Relaxed structures: LaTe

Films of LaTe with (001) faces were cut to different thicknesses. Each has the bulk's composition, and bare surfaces. The in-plane lattice was held at the bulk's, and all atoms relaxed.

The (001) surface of LaTe (Fm-3m), 6.4 Å film, relaxed in PBEsol (GPAW):
4
Lattice="4.5147 0 0 0 4.5147 0 0 0 16.1931" pbc="T T F"
Te 0 0 6.21
La 2.257 2.257 6.796
La 0 0 9.397
Te 2.257 2.257 9.983
